Relaxed structures: InSb

A uniaxial stress strained InSb along [100]. Positive strain is tensile. The atoms and the rest of the lattice relaxed, so that the only stress is the imposed one.

InSb (Cmcm), relaxed in optPBE-vdW (VASP):
{"group": "Cmcm", "cell": {"a": 6.168, "b": 6.286, "c": 18.695}, "sites": [["In", "4c", 0, 0.0678, 0.75], ["In", "8f", 0, 0.4454, 0.5901], ["Sb", "4c", 0, 0.4374, 0.25], ["Sb", "8f", 0, 0.0548, 0.0754]]}

InSb (Cmcm), relaxed in HSE12s (our DFT code):
{"group": "Cmcm", "cell": {"a": 6.038, "b": 6.202, "c": 18.033}, "sites": [["In", "4c", 0, 0.0581, 0.75], ["In", "8f", 0, 0.4203, 0.5898], ["Sb", "4c", 0, 0.4427, 0.25], ["Sb", "8f", 0, 0.0803, 0.0743]]}

InSb (Cmcm), -1.2% uniaxial strain along [100], relaxed in PBEsol (our DFT code):
{"group": "Cmcm", "cell": {"a": 5.948, "b": 6.246, "c": 17.292}, "sites": [["In", "4c", 0, 0.0633, 0.75], ["In", "8f", 0, 0.3946, 0.5866], ["Sb", "4c", 0, 0.4394, 0.25], ["Sb", "8f", 0, 0.108, 0.0759]]}

InSb (Cmcm), -1.2% uniaxial strain along [100], relaxed in r2SCAN (our DFT code) (doubtful: it relaxed to a cell whose proportions differ from the given one's by over 8%):
{"group": "Cmcm", "cell": {"a": 6.002, "b": 6.179, "c": 18.493}, "sites": [["In", "4c", 0, 0.0589, 0.75], ["In", "8f", 0, 0.4525, 0.5905], ["Sb", "4c", 0, 0.4467, 0.25], ["Sb", "8f", 0, 0.048, 0.0756]]}

InSb (Cmcm), -1.2% uniaxial strain along [100], relaxed in HSE06 (our DFT code):
{"group": "Cmcm", "cell": {"a": 5.972, "b": 6.23, "c": 17.941}, "sites": [["In", "4c", 0, 0.0557, 0.75], ["In", "8f", 0, 0.4113, 0.5896], ["Sb", "4c", 0, 0.4454, 0.25], ["Sb", "8f", 0, 0.0897, 0.0737]]}

InSb (Cmcm), +1.2% uniaxial strain along [100], relaxed in PBEsol (our DFT code):
{"group": "Cmcm", "cell": {"a": 6.092, "b": 6.224, "c": 17.268}, "sites": [["In", "4c", 0, 0.0635, 0.75], ["In", "8f", 0, 0.3977, 0.5859], ["Sb", "4c", 0, 0.4381, 0.25], ["Sb", "8f", 0, 0.1044, 0.0765]]}

InSb (Cmcm), +1.2% uniaxial strain along [100], relaxed in r2SCAN (our DFT code):
{"group": "Cmcm", "cell": {"a": 6.148, "b": 6.146, "c": 18.364}, "sites": [["In", "4c", 0, 0.0512, 0.75], ["In", "8f", 0, 0.4566, 0.5886], ["Sb", "4c", 0, 0.4518, 0.25], ["Sb", "8f", 0, 0.0441, 0.076]]}

InSb (Cmcm), +1.2% uniaxial strain along [100], relaxed in HSE06 (our DFT code):
{"group": "Cmcm", "cell": {"a": 6.117, "b": 6.214, "c": 17.805}, "sites": [["In", "4c", 0, 0.0532, 0.75], ["In", "8f", 0, 0.4128, 0.5882], ["Sb", "4c", 0, 0.4439, 0.25], ["Sb", "8f", 0, 0.0886, 0.0744]]}

InSb (Cmcm), +2.4% uniaxial strain along [100], relaxed in PBEsol (our DFT code):
{"group": "Cmcm", "cell": {"a": 6.165, "b": 6.216, "c": 17.269}, "sites": [["In", "4c", 0, 0.0623, 0.75], ["In", "8f", 0, 0.3985, 0.5857], ["Sb", "4c", 0, 0.4386, 0.25], ["Sb", "8f", 0, 0.1034, 0.0767]]}

InSb (Cmcm), +2.4% uniaxial strain along [100], relaxed in optPBE-vdW (VASP):
{"group": "Cmcm", "cell": {"a": 6.316, "b": 6.252, "c": 18.656}, "sites": [["In", "4c", 0, 0.0569, 0.75], ["In", "8f", 0, 0.4507, 0.5886], ["Sb", "4c", 0, 0.446, 0.25], ["Sb", "8f", 0, 0.0493, 0.0756]]}

InSb (Cmcm), +2.4% uniaxial strain along [100], relaxed in r2SCAN (our DFT code):
{"group": "Cmcm", "cell": {"a": 6.221, "b": 6.128, "c": 18.353}, "sites": [["In", "4c", 0, 0.0464, 0.75], ["In", "8f", 0, 0.4619, 0.5881], ["Sb", "4c", 0, 0.4556, 0.25], ["Sb", "8f", 0, 0.039, 0.0762]]}

InSb (Cmcm), +2.4% uniaxial strain along [100], relaxed in HSE06 (our DFT code):
{"group": "Cmcm", "cell": {"a": 6.19, "b": 6.203, "c": 17.788}, "sites": [["In", "4c", 0, 0.0523, 0.75], ["In", "8f", 0, 0.4147, 0.5878], ["Sb", "4c", 0, 0.4442, 0.25], ["Sb", "8f", 0, 0.0867, 0.0746]]}

InSb (Cmcm), +2.4% uniaxial strain along [100], relaxed in HSE12s (our DFT code):
{"group": "Cmcm", "cell": {"a": 6.187, "b": 6.163, "c": 18.014}, "sites": [["In", "4c", 0, 0.0594, 0.75], ["In", "8f", 0, 0.4307, 0.5886], ["Sb", "4c", 0, 0.4396, 0.25], ["Sb", "8f", 0, 0.0693, 0.0751]]}

InSb (Cmcm), +2.4% uniaxial strain along [100], other dimensions held, relaxed in PBEsol (our DFT code):
{"group": "Cmcm", "cell": {"a": 6.165, "b": 6.233, "c": 17.277}, "sites": [["In", "4c", 0, 0.0618, 0.75], ["In", "8f", 0, 0.3983, 0.5857], ["Sb", "4c", 0, 0.4392, 0.25], ["Sb", "8f", 0, 0.1035, 0.0766]]}

InSb (Cmcm), +2.4% uniaxial strain along [100], other dimensions held, relaxed in r2SCAN (our DFT code):
{"group": "Cmcm", "cell": {"a": 6.221, "b": 6.162, "c": 18.416}, "sites": [["In", "4c", 0, 0.046, 0.75], ["In", "8f", 0, 0.4622, 0.5883], ["Sb", "4c", 0, 0.4565, 0.25], ["Sb", "8f", 0, 0.0388, 0.076]]}

InSb (Cmcm), +2.4% uniaxial strain along [100], other dimensions held, relaxed in HSE06 (our DFT code):
{"group": "Cmcm", "cell": {"a": 6.19, "b": 6.226, "c": 17.851}, "sites": [["In", "4c", 0, 0.0519, 0.75], ["In", "8f", 0, 0.4159, 0.5881], ["Sb", "4c", 0, 0.4444, 0.25], ["Sb", "8f", 0, 0.0857, 0.0745]]}
